Relaxed structures: Ge5C3

Biaxial strain was applied to Ge5C3 in the (001) plane. Positive strain is tensile. The atoms and the rest of the lattice relaxed, so that the only stress is the imposed one.

Ge5C3 (Cm), relaxed in r2SCAN (our DFT code):
{"group": "Cm", "cell": {"a": 10.994, "b": 3.409, "c": 6.225, "beta": 97.87}, "sites": [["C", "2a", 0.0193, 0.5, 0.5459], ["C", "2a", 0.1633, 0.5, 0.579], ["C", "2a", 0.4441, 0, 0.743], ["Ge", "2a", 0.1932, 0, 0.0571], ["Ge", "2a", 0.2392, 0.5, 0.3102], ["Ge", "2a", 0.2549, 0, 0.7105], ["Ge", "2a", 0.4573, 0.5, 0.3616], ["Ge", "2a", 0.4787, 0.5, 0.9429]]}

Ge5C3 (Cm), relaxed in HSE06 (our DFT code):
{"group": "Cm", "cell": {"a": 10.944, "b": 3.368, "c": 6.266, "beta": 97.7}, "sites": [["C", "2a", 0.0193, 0.5, 0.5473], ["C", "2a", 0.1632, 0.5, 0.5794], ["C", "2a", 0.4439, 0, 0.7422], ["Ge", "2a", 0.1931, 0, 0.0538], ["Ge", "2a", 0.2394, 0.5, 0.3131], ["Ge", "2a", 0.2553, 0, 0.7083], ["Ge", "2a", 0.459, 0.5, 0.3638], ["Ge", "2a", 0.4767, 0.5, 0.942]]}

Ge5C3 (Cm), relaxed in LDA (CP2K):
{"group": "Cm", "cell": {"a": 10.809, "b": 3.334, "c": 6.183, "beta": 97.75}, "sites": [["C", "2a", 0.0195, 0.5, 0.5482], ["C", "2a", 0.1633, 0.5, 0.5788], ["C", "2a", 0.444, 0, 0.7424], ["Ge", "2a", 0.1928, 0, 0.0544], ["Ge", "2a", 0.2399, 0.5, 0.3118], ["Ge", "2a", 0.2553, 0, 0.7096], ["Ge", "2a", 0.4585, 0.5, 0.3619], ["Ge", "2a", 0.4768, 0.5, 0.9428]]}

Ge5C3 (Cm), -1% biaxial strain in the (001) plane, relaxed in r2SCAN (our DFT code):
{"group": "Cm", "cell": {"a": 10.884, "b": 3.375, "c": 6.274, "beta": 97.61}, "sites": [["C", "2a", 0.0192, 0.5, 0.5472], ["C", "2a", 0.1637, 0.5, 0.5788], ["C", "2a", 0.444, 0, 0.7425], ["Ge", "2a", 0.1934, 0, 0.0552], ["Ge", "2a", 0.2392, 0.5, 0.3109], ["Ge", "2a", 0.255, 0, 0.7098], ["Ge", "2a", 0.4583, 0.5, 0.3626], ["Ge", "2a", 0.4773, 0.5, 0.9429]]}

Ge5C3 (Cm), -1% biaxial strain in the (001) plane, relaxed in PBEsol (our DFT code):
{"group": "Cm", "cell": {"a": 10.781, "b": 3.314, "c": 6.419, "beta": 96.97}, "sites": [["C", "2a", 0.02, 0.5, 0.5541], ["C", "2a", 0.163, 0.5, 0.5789], ["C", "2a", 0.4448, 0, 0.739], ["Ge", "2a", 0.1919, 0, 0.048], ["Ge", "2a", 0.2405, 0.5, 0.3166], ["Ge", "2a", 0.2561, 0, 0.7061], ["Ge", "2a", 0.4636, 0.5, 0.3657], ["Ge", "2a", 0.4702, 0.5, 0.9416]]}

Ge5C3 (Cm), -1% biaxial strain in the (001) plane, relaxed in HSE06 (our DFT code):
{"group": "Cm", "cell": {"a": 10.835, "b": 3.334, "c": 6.298, "beta": 97.47}, "sites": [["C", "2a", 0.0192, 0.5, 0.548], ["C", "2a", 0.1636, 0.5, 0.5793], ["C", "2a", 0.4438, 0, 0.7421], ["Ge", "2a", 0.1936, 0, 0.0529], ["Ge", "2a", 0.2392, 0.5, 0.3132], ["Ge", "2a", 0.2553, 0, 0.708], ["Ge", "2a", 0.4595, 0.5, 0.3642], ["Ge", "2a", 0.4759, 0.5, 0.9423]]}

Ge5C3 (Cm), -1% biaxial strain in the (001) plane, relaxed in LDA (CP2K):
{"group": "Cm", "cell": {"a": 10.7, "b": 3.301, "c": 6.235, "beta": 97.52}, "sites": [["C", "2a", 0.0193, 0.5, 0.5497], ["C", "2a", 0.1637, 0.5, 0.5784], ["C", "2a", 0.444, 0, 0.7421], ["Ge", "2a", 0.1931, 0, 0.0522], ["Ge", "2a", 0.2398, 0.5, 0.3125], ["Ge", "2a", 0.2554, 0, 0.709], ["Ge", "2a", 0.4595, 0.5, 0.3629], ["Ge", "2a", 0.4753, 0.5, 0.9431]]}

Ge5C3 (Cm), +1% biaxial strain in the (001) plane, relaxed in r2SCAN (our DFT code):
{"group": "Cm", "cell": {"a": 11.105, "b": 3.444, "c": 6.187, "beta": 98.12}, "sites": [["C", "2a", 0.0194, 0.5, 0.5449], ["C", "2a", 0.1628, 0.5, 0.5789], ["C", "2a", 0.4443, 0, 0.7433], ["Ge", "2a", 0.1929, 0, 0.0585], ["Ge", "2a", 0.2393, 0.5, 0.3098], ["Ge", "2a", 0.2548, 0, 0.7108], ["Ge", "2a", 0.4566, 0.5, 0.361], ["Ge", "2a", 0.4797, 0.5, 0.9426]]}

Ge5C3 (Cm), +1% biaxial strain in the (001) plane, relaxed in PBEsol (our DFT code):
{"group": "Cm", "cell": {"a": 11.0, "b": 3.381, "c": 6.271, "beta": 97.58}, "sites": [["C", "2a", 0.0202, 0.5, 0.5501], ["C", "2a", 0.162, 0.5, 0.5798], ["C", "2a", 0.4446, 0, 0.7399], ["Ge", "2a", 0.1922, 0, 0.0538], ["Ge", "2a", 0.2402, 0.5, 0.3144], ["Ge", "2a", 0.2558, 0, 0.7077], ["Ge", "2a", 0.46, 0.5, 0.363], ["Ge", "2a", 0.4751, 0.5, 0.9414]]}

Ge5C3 (Cm), +1% biaxial strain in the (001) plane, relaxed in HSE06 (our DFT code):
{"group": "Cm", "cell": {"a": 11.055, "b": 3.402, "c": 6.198, "beta": 98.03}, "sites": [["C", "2a", 0.0194, 0.5, 0.5452], ["C", "2a", 0.1628, 0.5, 0.5795], ["C", "2a", 0.4439, 0, 0.7434], ["Ge", "2a", 0.1934, 0, 0.0567], ["Ge", "2a", 0.2392, 0.5, 0.3116], ["Ge", "2a", 0.2551, 0, 0.7092], ["Ge", "2a", 0.4573, 0.5, 0.3622], ["Ge", "2a", 0.479, 0.5, 0.9422]]}

Ge5C3 (Cm), +1% biaxial strain in the (001) plane, relaxed in LDA (CP2K):
{"group": "Cm", "cell": {"a": 10.918, "b": 3.367, "c": 6.138, "beta": 97.98}, "sites": [["C", "2a", 0.0196, 0.5, 0.547], ["C", "2a", 0.1629, 0.5, 0.5789], ["C", "2a", 0.4442, 0, 0.7427], ["Ge", "2a", 0.1925, 0, 0.0562], ["Ge", "2a", 0.2399, 0.5, 0.3112], ["Ge", "2a", 0.2552, 0, 0.7102], ["Ge", "2a", 0.4576, 0.5, 0.3612], ["Ge", "2a", 0.4781, 0.5, 0.9426]]}

Ge5C3 (Cm), +2% biaxial strain in the (001) plane, relaxed in r2SCAN (our DFT code) (doubtful: two programs disagree under PBEsol):
{"group": "Cm", "cell": {"a": 11.215, "b": 3.478, "c": 6.154, "beta": 98.36}, "sites": [["C", "2a", 0.0195, 0.5, 0.5441], ["C", "2a", 0.1623, 0.5, 0.5788], ["C", "2a", 0.4447, 0, 0.7438], ["Ge", "2a", 0.1928, 0, 0.0598], ["Ge", "2a", 0.2393, 0.5, 0.3094], ["Ge", "2a", 0.2547, 0, 0.711], ["Ge", "2a", 0.4559, 0.5, 0.3605], ["Ge", "2a", 0.4808, 0.5, 0.9426]]}

Ge5C3 (Cm), +2% biaxial strain in the (001) plane, relaxed in PBEsol (our DFT code) (doubtful: two programs disagree under PBEsol):
{"group": "Cm", "cell": {"a": 11.109, "b": 3.414, "c": 6.229, "beta": 97.82}, "sites": [["C", "2a", 0.0203, 0.5, 0.5488], ["C", "2a", 0.1616, 0.5, 0.5801], ["C", "2a", 0.4448, 0, 0.7401], ["Ge", "2a", 0.1919, 0, 0.0556], ["Ge", "2a", 0.2402, 0.5, 0.314], ["Ge", "2a", 0.2556, 0, 0.7082], ["Ge", "2a", 0.4591, 0.5, 0.3623], ["Ge", "2a", 0.4765, 0.5, 0.941]]}

Ge5C3 (Cm), +2% biaxial strain in the (001) plane, relaxed in HSE06 (our DFT code):
{"group": "Cm", "cell": {"a": 11.165, "b": 3.435, "c": 6.147, "beta": 98.32}, "sites": [["C", "2a", 0.0194, 0.5, 0.5434], ["C", "2a", 0.1625, 0.5, 0.5797], ["C", "2a", 0.444, 0, 0.7442], ["Ge", "2a", 0.1933, 0, 0.0591], ["Ge", "2a", 0.2392, 0.5, 0.3105], ["Ge", "2a", 0.2547, 0, 0.7098], ["Ge", "2a", 0.4562, 0.5, 0.3611], ["Ge", "2a", 0.4807, 0.5, 0.9422]]}

Ge5C3 (Cm), +2% biaxial strain in the (001) plane, relaxed in LDA (CP2K):
{"group": "Cm", "cell": {"a": 11.026, "b": 3.401, "c": 6.092, "beta": 98.25}, "sites": [["C", "2a", 0.0198, 0.5, 0.5458], ["C", "2a", 0.1624, 0.5, 0.5789], ["C", "2a", 0.4444, 0, 0.7431], ["Ge", "2a", 0.1924, 0, 0.0582], ["Ge", "2a", 0.2399, 0.5, 0.3104], ["Ge", "2a", 0.255, 0, 0.7107], ["Ge", "2a", 0.4566, 0.5, 0.3604], ["Ge", "2a", 0.4795, 0.5, 0.9423]]}

Ge5C3 (Cm), +2% biaxial strain in the (001) plane, other dimensions held, relaxed in r2SCAN (our DFT code):
{"group": "Cm", "cell": {"a": 11.214, "b": 3.478, "c": 6.226, "beta": 98.02}, "sites": [["C", "2a", 0.0196, 0.5, 0.5457], ["C", "2a", 0.1622, 0.5, 0.578], ["C", "2a", 0.4449, 0, 0.7429], ["Ge", "2a", 0.1928, 0, 0.059], ["Ge", "2a", 0.2391, 0.5, 0.3094], ["Ge", "2a", 0.2547, 0, 0.7109], ["Ge", "2a", 0.4562, 0.5, 0.3618], ["Ge", "2a", 0.4804, 0.5, 0.9421]]}

Ge5C3 (Cm), +2% biaxial strain in the (001) plane, other dimensions held, relaxed in PBEsol (our DFT code):
{"group": "Cm", "cell": {"a": 11.109, "b": 3.414, "c": 6.338, "beta": 97.48}, "sites": [["C", "2a", 0.0204, 0.5, 0.5512], ["C", "2a", 0.1615, 0.5, 0.5788], ["C", "2a", 0.4452, 0, 0.739], ["Ge", "2a", 0.1921, 0, 0.0543], ["Ge", "2a", 0.2397, 0.5, 0.3141], ["Ge", "2a", 0.2557, 0, 0.7079], ["Ge", "2a", 0.4596, 0.5, 0.3645], ["Ge", "2a", 0.4758, 0.5, 0.9402]]}

Ge5C3 (Cm), +2% biaxial strain in the (001) plane, other dimensions held, relaxed in HSE06 (our DFT code):
{"group": "Cm", "cell": {"a": 11.165, "b": 3.435, "c": 6.267, "beta": 97.85}, "sites": [["C", "2a", 0.0196, 0.5, 0.5464], ["C", "2a", 0.1624, 0.5, 0.5784], ["C", "2a", 0.4444, 0, 0.7427], ["Ge", "2a", 0.1932, 0, 0.0569], ["Ge", "2a", 0.2389, 0.5, 0.3112], ["Ge", "2a", 0.2549, 0, 0.7093], ["Ge", "2a", 0.4571, 0.5, 0.3638], ["Ge", "2a", 0.4795, 0.5, 0.9413]]}

Ge5C3 (Cm), +2% biaxial strain in the (001) plane, other dimensions held, relaxed in LDA (CP2K):
{"group": "Cm", "cell": {"a": 11.026, "b": 3.401, "c": 6.185, "beta": 97.9}, "sites": [["C", "2a", 0.0199, 0.5, 0.548], ["C", "2a", 0.1623, 0.5, 0.5781], ["C", "2a", 0.4447, 0, 0.7421], ["Ge", "2a", 0.1924, 0, 0.0568], ["Ge", "2a", 0.2396, 0.5, 0.3109], ["Ge", "2a", 0.2551, 0, 0.7104], ["Ge", "2a", 0.4572, 0.5, 0.3622], ["Ge", "2a", 0.4787, 0.5, 0.9417]]}
